Computed properties of CrIr2Rh (Ama2)

The starting structure is a calculated one from the Open Quantum Materials Database.

We optimised the atoms and lattice with plane-wave r2SCAN in our DFT code, keeping the symmetry. We then ran r2SCAN-L (VASP) on the result. For comparison we relaxed it with PBEsol (our DFT code) and the machine-learned potential PET-OMat-S.

Computing times, on virtual CPUs of a shared AMD EPYC server
Method | k-points | One run
r2SCAN (our DFT code) | 9×8×8 | 3 min on 2 CPUs
r2SCAN (VASP) | 9×8×8 | not given
PBEsol (our DFT code) | 9×8×8 | 1.9 min on 2 CPUs
r2SCAN-L (VASP) | 9×8×8 | not given
r2SCAN+rVV10 (VASP) | 9×8×8 | not given
MS-B86bl (VASP) | 9×8×8 | not given
PET-OMat-S | n/a | under 1 s on 1 CPU
PBEsol+DMFT (w2dynamics) | 8×8×8 | not given
One run is the wall time to compute the 8-atom cell from scratch, at fixed geometry with those k-points, plus any analysis of its bands, orbitals and charges, which differs between methods. DMFT's k-points and times are for primitive cells, which can have fewer atoms, and one run covers its bands and all the iterations of its loop.

r2SCAN tends to overstate a metal's moments. r2SCAN-L is an orbital-free form of r2SCAN, which takes the density's Laplacian in place of the kinetic energy density. The density of states is a broadened average over interpolated bands, and can be 20% or more from the value at the Fermi level itself. The spins were started parallel, and another order may lie lower.

Orthorhombic, Ama2 (No. 40), with a = 4.308 Å, b = 9.384 Å, c = 5.408 Å
Cr 4b (1/4, 0.167, 0.000)
Rh 4b (1/4, 0.417, 0.252)
Ir 4b (1/4, 0.168, 0.501), 4b (3/4, 0.084, 0.248)

At 0 K, PET-OMat-S finds no imaginary vibration in a supercell of 64 atoms.

Property | r2SCAN | PBEsol | PET-OMat-S | r2SCAN-L
Formation energy (eV/atom) | −0.180 | −0.206 | −0.212 | n/a
Spin moment per atom (μB) | 0.31 | 0.10 | n/a | 0.21
Volume per atom (Å³) | 13.66 | 13.20 | 13.65 | n/a
Bulk modulus (GPa) | n/a | n/a | 275 | n/a
Density of states at E_F (states/eV per atom) | 0.89 | 0.84 | n/a | 0.84

It has no band gap in r2SCAN, and the states at the Fermi level are mainly Ir d, Cr d and Rh d. The hybrid HSE06 in our DFT code has no result, as its electronic state failed the program's own checks. The hybrid HSE12s in our DFT code has no result, as its electronic state failed the program's own checks. Dynamical mean-field theory (PBEsol+DMFT in w2dynamics; U = 4.5 eV and J = 0.7 eV on Cr d; U = 4.5 eV and J = 0.67 eV on Rh d) describes the paramagnet at 600 K. Such results depend on U and J. The paramagnet is a Fermi liquid. It has a mass enhancement of 1.3 and no large unscreened d moment.